Relaxed structures: GaAl4PAs4

In GaAl4PAs4, one As atom in 12 (site 4 of 4) was replaced by Si, S or Sb. All runs used one cell of 30 atoms, in which the atoms and the lattice relaxed.

GaAl4PAs4 (P1), relaxed in r2SCAN:
30
Lattice="-1.532 -3.9845 5.42 1.5319 -7.9669 -5.4185 10.3528 1.9921 0.0031" pbc="T T T"
Al 1.531 -7.967 -5.403
As 9.558 -5.975 -4.614
Ga 5.422 -7.967 -4.297
As 3.091 -7.967 -3.51
Al 9.134 -7.967 -3.249
Al 9.134 -3.983 -3.25
P 6.899 -7.967 -2.433
P 6.899 -3.983 -2.434
Al 2.678 -9.959 -2.149
Al 2.678 -5.975 -2.15
As 10.708 -7.968 -1.358
As 10.708 -3.984 -1.359
Al 6.537 -5.975 -1.148
Al 6.537 -1.991 -1.148
As 4.246 -9.959 -0.264
As 4.246 -5.975 -0.264
As 4.246 -1.992 -0.265
Al -0.001 -7.968 0.016
Al -0.001 -3.984 0.016
As 8.026 -5.976 0.805
As 8.026 -1.992 0.805
Ga 3.89 -7.968 1.122
Ga 3.89 -3.984 1.122
As 1.559 -7.968 1.91
As 1.56 -3.984 1.909
Al 7.602 -3.984 2.17
P 5.367 -3.984 2.986
Al 1.146 -5.976 3.27
As 9.176 -3.984 4.061
Al 5.005 -1.992 4.271

GaAl4PAs4 (P1), relaxed in PBEsol:
30
Lattice="-1.5305 -3.9806 5.4146 1.5303 -7.9581 -5.4124 10.3431 1.9899 0.0033" pbc="T T T"
Al 1.531 -7.958 -5.395
As 9.548 -5.969 -4.61
Ga 5.42 -7.958 -4.292
As 3.095 -7.958 -3.505
Al 9.121 -7.959 -3.246
Al 9.121 -3.979 -3.246
P 6.89 -7.958 -2.431
P 6.89 -3.979 -2.432
Al 2.675 -9.948 -2.145
Al 2.675 -5.968 -2.146
As 10.695 -7.959 -1.358
As 10.695 -3.98 -1.358
Al 6.531 -1.989 -1.15
Al 6.531 -5.969 -1.15
As 4.243 -9.949 -0.26
As 4.243 -5.969 -0.261
As 4.243 -1.99 -0.261
Al 0 -7.959 0.019
Al 0 -3.98 0.019
As 8.018 -5.97 0.804
As 8.018 -1.99 0.803
Ga 3.89 -7.959 1.122
Ga 3.89 -3.98 1.121
As 1.565 -7.959 1.908
As 1.565 -3.979 1.908
Al 7.59 -3.98 2.168
P 5.359 -3.98 2.982
Al 1.145 -5.969 3.268
As 9.165 -3.981 4.055
Al 5.001 -1.99 4.264

GaAl4PAs4 (P1), relaxed in r2SCAN+D3(BJ)-ATM:
30
Lattice="-1.5265 -3.9704 5.4007 1.5263 -7.9386 -5.3992 10.316 1.985 0.0032" pbc="T T T"
Al 1.526 -7.939 -5.384
As 9.524 -5.954 -4.598
Ga 5.403 -7.939 -4.282
As 3.081 -7.939 -3.497
Al 9.102 -7.939 -3.238
Al 9.102 -3.969 -3.238
P 6.874 -7.939 -2.424
P 6.874 -3.969 -2.425
Al 2.669 -9.924 -2.141
Al 2.669 -5.954 -2.142
As 10.67 -7.939 -1.354
As 10.67 -3.97 -1.354
Al 6.514 -5.954 -1.144
Al 6.514 -1.984 -1.144
As 4.231 -9.924 -0.262
As 4.231 -5.954 -0.263
As 4.231 -1.985 -0.263
Al -0.001 -7.94 0.016
Al -0.001 -3.97 0.016
As 7.998 -5.955 0.803
As 7.998 -1.985 0.802
Ga 3.876 -7.939 1.118
Ga 3.876 -3.97 1.118
As 1.555 -7.939 1.903
As 1.555 -3.97 1.902
Al 7.575 -3.97 2.162
P 5.348 -3.97 2.975
Al 1.142 -5.955 3.258
As 9.143 -3.97 4.046
Al 4.987 -1.985 4.256

GaAl4PAs4 (started in P1), relaxed in HSE06:
{"group": "Cm", "cell": {"a": 20.725, "b": 3.988, "c": 5.638, "beta": 105.77}, "sites": [["Al", "2a", 0.1033, 0.5, 0.6], ["Al", "2a", 0.1999, 0, 0.2126], ["Al", "2a", 0.4001, 0, 0.3969], ["Al", "2a", 0.4999, 0.5, 0.997], ["As", "2a", 0.0015, 0.5, 0.2513], ["As", "2a", 0.1015, 0, 0.8519], ["As", "2a", 0.2985, 0, 0.0497], ["As", "2a", 0.3987, 0.5, 0.6479], ["Ga", "2a", 0.2968, 0.5, 0.7934], ["P", "2a", 0.1999, 0.5, 0.4493]]}

Si substituting for As (site 4 of 4) in GaAl4PAs4 (P1), 1 in 12, relaxed in r2SCAN:
30
Lattice="-1.5376 -3.9902 5.4338 1.5044 -7.9527 -5.4228 10.3635 2.0193 0.0134" pbc="T T T"
Al 11.842 -5.921 -5.374
Si 9.537 -5.949 -4.623
Ga 5.412 -7.928 -4.294
As 3.078 -7.951 -3.519
Al 9.107 -7.898 -3.241
Al 9.136 -3.982 -3.245
P 6.866 -7.95 -2.427
P 6.887 -3.96 -2.425
Al 2.649 -9.931 -2.146
Al 2.664 -5.964 -2.145
As 10.693 -7.936 -1.347
As 10.703 -3.944 -1.34
Al 6.528 -5.958 -1.141
Al 6.536 -1.965 -1.141
As 4.212 -9.941 -0.258
As 4.232 -5.968 -0.258
As 4.237 -1.978 -0.257
Al -0.021 -7.962 0.024
Al -0.016 -3.97 0.029
As 8.015 -5.957 0.822
As 8.021 -1.972 0.819
Ga 3.881 -7.954 1.14
Ga 3.882 -3.976 1.123
As 1.541 -7.964 1.922
As 1.551 -3.976 1.918
Al 7.592 -3.962 2.193
P 5.347 -3.976 2.986
Al 1.139 -5.966 3.283
As 9.174 -3.96 4.079
Al 5.031 -1.984 4.308

Si substituting for As (site 4 of 4) in GaAl4PAs4 (P1), 1 in 12, relaxed in PBEsol:
30
Lattice="-1.5374 -3.9845 5.4261 1.5084 -7.9403 -5.4132 10.3545 2.0126 0.0085" pbc="T T T"
Al 11.833 -5.918 -5.366
Si 9.536 -5.943 -4.617
Ga 5.416 -7.916 -4.288
As 3.088 -7.939 -3.516
Al 9.098 -7.886 -3.24
Al 9.121 -3.983 -3.246
P 6.863 -7.943 -2.423
P 6.88 -3.954 -2.422
Al 2.649 -9.914 -2.141
Al 2.66 -5.957 -2.141
As 10.686 -7.93 -1.351
As 10.69 -3.942 -1.345
Al 6.527 -5.95 -1.144
Al 6.532 -1.963 -1.144
As 4.217 -9.927 -0.257
As 4.232 -5.962 -0.257
As 4.237 -1.975 -0.255
Al -0.019 -7.951 0.027
Al -0.014 -3.963 0.033
As 8.009 -5.953 0.819
As 8.014 -1.97 0.816
Ga 3.883 -7.944 1.138
Ga 3.884 -3.971 1.12
As 1.549 -7.954 1.918
As 1.559 -3.971 1.915
Al 7.582 -3.959 2.187
P 5.342 -3.971 2.981
Al 1.139 -5.96 3.279
As 9.167 -3.957 4.067
Al 5.027 -1.983 4.298

Si substituting for As (site 4 of 4) in GaAl4PAs4 (P1), 1 in 12, relaxed in r2SCAN+D3(BJ)-ATM:
30
Lattice="-1.5318 -3.9724 5.4124 1.5136 -7.9283 -5.4053 10.327 1.9992 0.0061" pbc="T T T"
Al 11.813 -5.925 -5.367
Si 9.521 -5.937 -4.61
Ga 5.405 -7.911 -4.284
As 3.081 -7.927 -3.509
Al 9.09 -7.885 -3.239
Al 9.104 -3.979 -3.241
P 6.857 -7.93 -2.423
P 6.868 -3.952 -2.419
Al 2.654 -9.902 -2.144
Al 2.66 -5.947 -2.141
As 10.671 -7.922 -1.352
As 10.671 -3.945 -1.346
Al 6.513 -5.943 -1.143
Al 6.516 -1.966 -1.142
As 4.215 -9.91 -0.263
As 4.225 -5.952 -0.262
As 4.228 -1.975 -0.259
Al -0.013 -7.935 0.021
Al -0.011 -3.957 0.026
As 7.995 -5.944 0.811
As 7.998 -1.973 0.809
Ga 3.875 -7.931 1.13
Ga 3.874 -3.966 1.114
As 1.547 -7.937 1.909
As 1.553 -3.964 1.908
Al 7.571 -3.957 2.177
P 5.335 -3.966 2.971
Al 1.142 -5.949 3.266
As 9.151 -3.957 4.052
Al 5.013 -1.983 4.286

Si substituting for As (site 4 of 4) in GaAl4PAs4 (P1), 1 in 12, relaxed in HSE06:
30
Lattice="-1.5328 -3.9872 5.4186 1.5373 -7.9903 -5.4291 10.3784 1.9923 0.0081" pbc="T T T"
Al 11.885 -6.011 -5.386
Si 9.589 -5.984 -4.621
Ga 5.45 -7.986 -4.3
As 3.113 -7.987 -3.524
Al 9.158 -7.971 -3.268
Al 9.151 -4.021 -3.26
P 6.922 -7.992 -2.436
P 6.912 -3.988 -2.428
Al 2.681 -9.982 -2.161
Al 2.679 -5.993 -2.157
As 10.736 -7.992 -1.366
As 10.733 -3.991 -1.357
Al 6.564 -5.992 -1.158
Al 6.555 -1.995 -1.15
As 4.26 -9.981 -0.281
As 4.262 -5.996 -0.277
As 4.258 -1.994 -0.265
Al 10.373 -5.992 0.016
Al -0.004 -3.987 0.016
As 8.047 -5.989 0.806
As 8.046 -2.001 0.807
Ga 3.909 -7.987 1.118
Ga 3.903 -3.998 1.111
As 1.568 -7.988 1.899
As 1.567 -3.99 1.907
Al 7.62 -3.994 2.176
P 5.379 -3.995 2.977
Al 1.157 -5.99 3.262
As 9.212 -3.994 4.055
Al 5.043 -2.006 4.296

S substituting for As (site 4 of 4) in GaAl4PAs4 (P1), 1 in 12, relaxed in r2SCAN:
30
Lattice="-1.5298 -3.9562 5.4011 1.5463 -7.9512 -5.4249 10.305 1.9703 -0.0118" pbc="T T T"
S 9.53 -5.97 -4.633
As 3.058 -7.945 -3.519
Al 9.1 -3.98 -3.26
P 6.901 -7.939 -2.455
P 6.888 -3.997 -2.462
Al 2.688 -5.955 -2.156
As 10.668 -7.941 -1.394
As 10.673 -4.004 -1.403
Al 6.512 -5.965 -1.176
Al 6.525 -2.008 -1.181
As 4.277 -9.923 -0.267
As 4.242 -5.95 -0.272
As 4.244 -1.996 -0.275
Al 0.008 -7.936 0.006
Al 10.307 -2.014 -0.021
As 7.997 -5.975 0.767
As 7.996 -1.982 0.772
Ga 3.87 -7.935 1.1
Ga 3.874 -3.967 1.122
Ga 3.851 -0.028 1.112
As 1.553 -7.923 1.894
As 1.55 -3.967 1.89
Al 7.567 -3.978 2.142
Al 7.567 -0.022 2.148
P 5.359 -3.96 2.981
Al 1.139 -5.941 3.26
Al 1.159 -1.997 3.266
As 9.116 -3.969 4.031
Al 4.991 -1.979 4.224
Al 8.76 -1.988 5.383

S substituting for As (site 4 of 4) in GaAl4PAs4 (P1), 1 in 12, relaxed in PBEsol:
30
Lattice="-1.53 -3.9485 5.403 1.5464 -7.9337 -5.4254 10.2998 1.9661 -0.0138" pbc="T T T"
S 9.524 -5.956 -4.637
As 3.06 -7.928 -3.52
Al 9.106 -7.947 -3.279
Al 9.093 -3.98 -3.264
P 6.894 -7.92 -2.461
P 6.882 -3.99 -2.467
Al 2.689 -5.942 -2.153
As 10.663 -7.922 -1.397
As 10.668 -3.997 -1.407
Al 6.509 -5.953 -1.179
Al 6.522 -2.006 -1.186
As 4.277 -9.902 -0.263
As 4.241 -5.935 -0.267
As 4.244 -1.992 -0.274
Al 0.011 -7.919 0.011
Al 10.303 -2.012 -0.021
As 7.993 -5.964 0.764
As 7.991 -1.977 0.769
Ga 3.869 -7.918 1.1
Ga 3.874 -3.956 1.124
Ga 3.848 -0.028 1.112
As 1.558 -7.905 1.897
As 1.554 -3.96 1.889
Al 7.558 -3.971 2.141
P 5.354 -3.953 2.98
Al 1.136 -5.927 3.266
Al 1.159 -1.994 3.269
As 9.107 -3.963 4.03
Al 4.993 -1.974 4.227
Al 8.747 -1.984 5.386

S substituting for As (site 4 of 4) in GaAl4PAs4 (P1), 1 in 12, relaxed in r2SCAN+D3(BJ)-ATM:
30
Lattice="-1.5234 -3.9429 5.378 1.5401 -7.9262 -5.4029 10.2646 1.9637 -0.0109" pbc="T T T"
S 9.493 -5.951 -4.613
As 3.046 -7.919 -3.505
Al 9.064 -3.969 -3.249
P 6.861 -3.985 -2.451
P 6.874 -7.913 -2.444
Al 2.678 -5.935 -2.147
As 10.626 -7.916 -1.389
As 10.631 -3.992 -1.398
Al 6.487 -5.946 -1.172
Al 6.5 -2.003 -1.178
As 4.261 -9.892 -0.265
As 4.225 -5.93 -0.269
As 4.228 -1.99 -0.273
Al 0.008 -7.91 0.005
Al 10.266 -2.009 -0.022
As 7.965 -5.955 0.764
As 7.965 -1.976 0.77
Ga 3.855 -7.909 1.095
Ga 3.86 -3.953 1.118
Ga 3.837 -0.029 1.108
As 1.548 -7.897 1.886
As 1.544 -3.954 1.881
Al 7.537 -3.966 2.131
Al 7.537 -0.021 2.137
P 5.339 -3.947 2.971
Al 1.134 -5.921 3.247
Al 1.155 -1.992 3.252
As 9.079 -3.956 4.015
Al 4.974 -1.973 4.208
Al 8.724 -1.981 5.361

S substituting for As (site 4 of 4) in GaAl4PAs4 (P1), 1 in 12, relaxed in HSE06:
30
Lattice="-1.5285 -3.9795 5.4062 1.5237 -7.9523 -5.4025 10.3166 1.9927 0.002" pbc="T T T"
S 9.514 -5.958 -4.604
Ga 5.381 -7.968 -4.281
As 3.033 -7.956 -3.496
Al 9.101 -7.958 -3.238
Al 9.102 -3.967 -3.238
P 6.888 -7.941 -2.421
P 6.888 -3.992 -2.439
Al 2.675 -5.959 -2.138
As 10.661 -7.936 -1.356
As 10.669 -3.992 -1.372
Al 6.529 -1.993 -1.164
Al 6.509 -5.96 -1.15
As 4.234 -5.96 -0.255
As 4.242 -1.993 -0.268
As 4.261 -9.942 -0.242
Al 10.292 -9.931 0.002
Al -0.004 -7.948 0.028
Al 10.308 -1.996 0.006
As 7.992 -5.979 0.796
As 7.995 -1.976 0.794
Ga 3.865 -7.946 1.125
Ga 3.877 -3.964 1.134
As 1.542 -7.947 1.917
As 1.546 -3.983 1.898
Al 7.571 -3.975 2.166
P 5.362 -3.968 3
Al 1.132 -5.954 3.275
Al 1.164 -2.006 3.269
As 9.117 -3.971 4.06
Al 4.999 -1.979 4.233

Sb substituting for As (site 4 of 4) in GaAl4PAs4 (P1), 1 in 12, relaxed in r2SCAN:
30
Lattice="-1.5412 -4.0073 5.4509 1.5411 -8.0133 -5.45 10.4129 2.0035 0.0027" pbc="T T T"
Sb 9.62 -6.012 -4.639
Ga 5.468 -8.002 -4.332
As 3.154 -8.01 -3.518
Al 9.163 -3.901 -3.186
P 6.912 -8.015 -2.45
P 6.91 -3.987 -2.426
Al 2.692 -10.006 -2.177
Al 2.692 -6.008 -2.171
As 0.385 -10.014 -1.36
As 10.782 -3.988 -1.333
Al 6.57 -6.009 -1.15
Al 6.549 -1.992 -1.143
As 4.233 -10.014 -0.276
As 4.265 -6.017 -0.28
As 4.257 -1.998 -0.262
Al -0.002 -8.013 0.021
Al 0.01 -3.996 0.038
Al 0.143 -0.013 -0.017
As 8.072 -5.987 0.809
As 8.073 -2.025 0.804
Ga 3.917 -8.012 1.123
Ga 3.906 -4.02 1.106
As 1.578 -8.019 1.912
As 1.576 -4.003 1.93
Al 7.645 -4.004 2.177
Al 7.623 -0.111 2.261
P 5.385 -4.026 2.97
Al 1.167 -6.022 3.273
As 9.254 -4.03 4.061
Al 4.938 -2.017 4.2

Sb substituting for As (site 4 of 4) in GaAl4PAs4 (P1), 1 in 12, relaxed in PBEsol:
30
Lattice="-1.5393 -4.0024 5.4438 1.5392 -8.0027 -5.4423 10.4013 2.0009 0.0029" pbc="T T T"
Sb 9.61 -6.005 -4.633
Ga 5.467 -7.99 -4.325
As 3.157 -7.999 -3.512
Al 9.147 -3.896 -3.18
P 6.901 -8.004 -2.446
P 6.898 -3.982 -2.422
Al 2.688 -9.992 -2.172
Al 2.686 -6 -2.168
As 10.782 -7.999 -1.356
As 10.767 -3.983 -1.33
Al 6.563 -6.001 -1.152
Al 6.541 -1.988 -1.145
As 4.229 -10.001 -0.272
As 4.26 -6.01 -0.278
As 4.252 -1.995 -0.258
Al -0.001 -8.002 0.025
Al 0.012 -3.989 0.042
Al 0.146 -0.014 -0.015
As 8.061 -5.98 0.807
As 8.063 -2.022 0.8
Ga 3.919 -8.001 1.122
Ga 3.906 -4.016 1.104
As 1.584 -8.009 1.909
As 1.582 -3.997 1.929
Al 7.632 -3.998 2.173
Al 7.61 -0.112 2.258
P 5.377 -4.021 2.965
Al 1.165 -6.015 3.27
As 9.24 -4.026 4.053
Al 4.932 -2.016 4.191

Sb substituting for As (site 4 of 4) in GaAl4PAs4 (P1), 1 in 12, relaxed in r2SCAN+D3(BJ)-ATM:
30
Lattice="-1.5356 -3.9929 5.4311 1.5355 -7.9846 -5.4302 10.3755 1.9963 0.0028" pbc="T T T"
Sb 9.586 -5.991 -4.622
Ga 5.449 -7.973 -4.316
As 3.143 -7.981 -3.505
Al 9.129 -3.886 -3.174
P 6.886 -7.986 -2.441
P 6.884 -3.973 -2.416
Al 2.682 -9.97 -2.169
Al 2.682 -5.986 -2.164
As 0.383 -9.977 -1.356
As 10.744 -3.974 -1.328
Al 6.546 -5.988 -1.146
Al 6.526 -1.984 -1.139
As 4.217 -9.978 -0.274
As 4.25 -5.996 -0.279
As 4.242 -1.991 -0.261
Al -0.002 -7.984 0.022
Al 0.01 -3.981 0.038
Al 0.143 -0.013 -0.017
As 8.043 -5.966 0.806
As 8.044 -2.018 0.801
Ga 3.904 -7.983 1.119
Ga 3.893 -4.006 1.102
As 1.573 -7.991 1.905
As 1.571 -3.989 1.923
Al 7.617 -3.989 2.169
Al 7.596 -0.111 2.253
P 5.365 -4.012 2.959
Al 1.163 -6 3.261
As 9.221 -4.016 4.046
Al 4.919 -2.01 4.184

Sb substituting for As (site 4 of 4) in GaAl4PAs4 (P1), 1 in 12, relaxed in HSE06:
30
Lattice="-1.5424 -4.0101 5.4556 1.5425 -8.0207 -5.456 10.4206 2.005 0.0027" pbc="T T T"
Sb 9.626 -6.018 -4.643
Ga 5.474 -8.009 -4.338
As 3.155 -8.018 -3.522
Al 9.169 -3.907 -3.19
P 6.92 -8.022 -2.452
P 6.918 -3.991 -2.428
Al 2.692 -10.015 -2.18
Al 2.692 -6.013 -2.174
As 10.804 -8.017 -1.359
As 10.789 -3.992 -1.334
Al 6.577 -6.014 -1.154
Al 6.557 -1.994 -1.147
As 4.239 -10.023 -0.281
As 4.27 -6.022 -0.284
As 4.262 -2.001 -0.267
Al -0.004 -8.019 0.022
Al 0.008 -3.999 0.039
Al 0.139 -0.013 -0.015
As 8.076 -5.992 0.81
As 8.077 -2.026 0.805
Ga 3.923 -8.018 1.122
Ga 3.911 -4.023 1.106
As 1.578 -8.026 1.913
As 1.576 -4.007 1.931
Al 7.65 -4.007 2.18
Al 7.629 -0.109 2.262
P 5.391 -4.029 2.974
Al 1.165 -6.027 3.276
As 9.259 -4.032 4.066
Al 4.946 -2.018 4.203
